Tetragonal RhPdBi from first principles

This crystal was modelled from RhPdAs (P4/nmm) by replacing As by Bi.

Structure relaxed by r2SCAN in our DFT code. Relaxed separately: the hybrid HSE06 (our DFT code), PBEsol (our DFT code) and the machine-learned potential SevenNet-l3i5.

Computing times, on virtual CPUs of a shared AMD EPYC server
Method | k-points | One run
r2SCAN (our DFT code) | 10×10×6 | 60 s on 1 CPU
r2SCAN (VASP) | 10×10×6 | not given
PBEsol (our DFT code) | 10×10×6 | 34 s on 1 CPU
r2SCAN+rVV10 (VASP) | 10×10×6 | not given
SCAN+rVV10 (VASP) | 10×10×6 | not given
HISS (our DFT code) | 8×8×5 | 76 s on 6 CPUs
HSE06 (our DFT code) | 8×8×5 | 40 s on 6 CPUs
SevenNet-l3i5 | n/a | under 1 s on 1 CPU
One run is the wall time to compute the 6-atom cell from scratch, at fixed geometry with those k-points, plus any analysis of its bands, orbitals and charges, which differs between methods.

A machine-learned potential finds that this structure, once disturbed, distorts and gains at least 17 meV per atom. HSE06 tends to make a metal's bands too wide and its moments too large, so a GGA is often nearer to measurement. The density of states is a broadened average over interpolated bands, and can be 20% or more from the value at the Fermi level itself.

The crystal is tetragonal (P4/nmm). Its primitive cell in POSCAR format:
RhPdBi
1.0
4.1429 0 0
0 4.1429 0
0 0 6.575
Bi Rh Pd
2 2 2
Direct
0.5 0 0.7311
0 0.5 0.2689
0 0 0
0.5 0.5 0
0.5 0 0.3126
0 0.5 0.6874

Property | r2SCAN | HSE06 | PBEsol | SevenNet-l3i5
Formation energy (eV/atom) | −0.177 | −0.379 | −0.153 | −0.161
Volume per atom (Å³) | 18.81 | 18.58 | 18.35 | 19.27
Density of states at E_F (states/eV per atom) | 0.33 | 0.16 | 0.53 | n/a
Highest phonon at Γ (cm⁻¹) | n/a | 218 | 198 | 163

It has no band gap in r2SCAN, and the states at the Fermi level are mainly Rh d and Pd d. It has none in HISS or HSE06 either.

At 0 K, r2SCAN finds it unstable against strain.